Relaxed structures: Pt2Pb5

In Pt2Pb5, every Pt atom was replaced by Co or Au. Each began in the structure of Pt2Pb5, and the atoms and the lattice relaxed within its symmetry.

Pt2Pb5 (R-3m), relaxed in MS1 (VASP):
{"group": "R-3m", "cell": {"a": 4.719, "c": 28.682}, "sites": [["Pb", "3a", 0, 0, 0], ["Pb", "6c", 0, 0, 0.2016], ["Pb", "6c", 0, 0, 0.3953], ["Pt", "6c", 0, 0, 0.1018]]}

Pt2Pb5 (R-3m), relaxed in WC (SIESTA):
{"group": "R-3m", "cell": {"a": 4.736, "c": 29.109}, "sites": [["Pb", "3a", 0, 0, 0], ["Pb", "6c", 0, 0, 0.2013], ["Pb", "6c", 0, 0, 0.3944], ["Pt", "6c", 0, 0, 0.1015]]}

Co2Pb5 (R-3m), unstable to distortion according to a learned potential, relaxed in PBEsol (our DFT code):
{"group": "R-3m", "cell": {"a": 4.574, "c": 27.057}, "sites": [["Co", "6c", 0, 0, 0.0988], ["Pb", "3a", 0, 0, 0], ["Pb", "6c", 0, 0, 0.1999], ["Pb", "6c", 0, 0, 0.4002]]}

Co2Pb5 (R-3m), unstable to distortion according to a learned potential, relaxed in HSE06 (our DFT code):
{"group": "R-3m", "cell": {"a": 4.584, "c": 27.022}, "sites": [["Co", "6c", 0, 0, 0.0988], ["Pb", "3a", 0, 0, 0], ["Pb", "6c", 0, 0, 0.1996], ["Pb", "6c", 0, 0, 0.4005]]}

Co2Pb5 (R-3m), unstable to distortion according to a learned potential, relaxed in WC (SIESTA):
{"group": "R-3m", "cell": {"a": 4.6, "c": 27.266}, "sites": [["Co", "6c", 0, 0, 0.0986], ["Pb", "3a", 0, 0, 0], ["Pb", "6c", 0, 0, 0.1999], ["Pb", "6c", 0, 0, 0.4001]]}

Au2Pb5 (R-3m), relaxed in PBEsol (our DFT code):
{"group": "R-3m", "cell": {"a": 4.739, "c": 30.671}, "sites": [["Au", "6c", 0, 0, 0.1], ["Pb", "3a", 0, 0, 0], ["Pb", "6c", 0, 0, 0.2007], ["Pb", "6c", 0, 0, 0.3923]]}

Au2Pb5 (R-3m), relaxed in MS1 (VASP):
{"group": "R-3m", "cell": {"a": 4.734, "c": 30.808}, "sites": [["Au", "6c", 0, 0, 0.1002], ["Pb", "3a", 0, 0, 0], ["Pb", "6c", 0, 0, 0.2007], ["Pb", "6c", 0, 0, 0.3927]]}

Au2Pb5 (R-3m), relaxed in HSE06 (our DFT code):
{"group": "R-3m", "cell": {"a": 4.769, "c": 31.093}, "sites": [["Au", "6c", 0, 0, 0.1002], ["Pb", "3a", 0, 0, 0], ["Pb", "6c", 0, 0, 0.201], ["Pb", "6c", 0, 0, 0.3923]]}

Au2Pb5 (R-3m), relaxed in WC (SIESTA):
{"group": "R-3m", "cell": {"a": 4.774, "c": 30.803}, "sites": [["Au", "6c", 0, 0, 0.0997], ["Pb", "3a", 0, 0, 0], ["Pb", "6c", 0, 0, 0.2004], ["Pb", "6c", 0, 0, 0.3917]]}

Co2Pb5 (R-3m), held on the lattice of Pt2Pb5, relaxed in r2SCAN (our DFT code):
{"group": "R-3m", "cell": {"a": 4.742, "c": 29.09}, "sites": [["Co", "6c", 0, 0, 0.1007], ["Pb", "3a", 0, 0, 0], ["Pb", "6c", 0, 0, 0.1989], ["Pb", "6c", 0, 0, 0.4036]]}

Co2Pb5 (R-3m), held on the lattice of Pt2Pb5, relaxed in PBEsol (our DFT code):
{"group": "R-3m", "cell": {"a": 4.717, "c": 28.739}, "sites": [["Co", "6c", 0, 0, 0.1001], ["Pb", "3a", 0, 0, 0], ["Pb", "6c", 0, 0, 0.199], ["Pb", "6c", 0, 0, 0.4034]]}

Co2Pb5 (R-3m), held on the lattice of Pt2Pb5, relaxed in HSE06 (our DFT code):
{"group": "R-3m", "cell": {"a": 4.748, "c": 28.754}, "sites": [["Co", "6c", 0, 0, 0.101], ["Pb", "3a", 0, 0, 0], ["Pb", "6c", 0, 0, 0.1985], ["Pb", "6c", 0, 0, 0.4042]]}

Co2Pb5 (R-3m), held on the lattice of Pt2Pb5, relaxed in WC (SIESTA):
{"group": "R-3m", "cell": {"a": 4.736, "c": 29.102}, "sites": [["Co", "6c", 0, 0, 0.0994], ["Pb", "3a", 0, 0, 0], ["Pb", "6c", 0, 0, 0.1987], ["Pb", "6c", 0, 0, 0.4035]]}
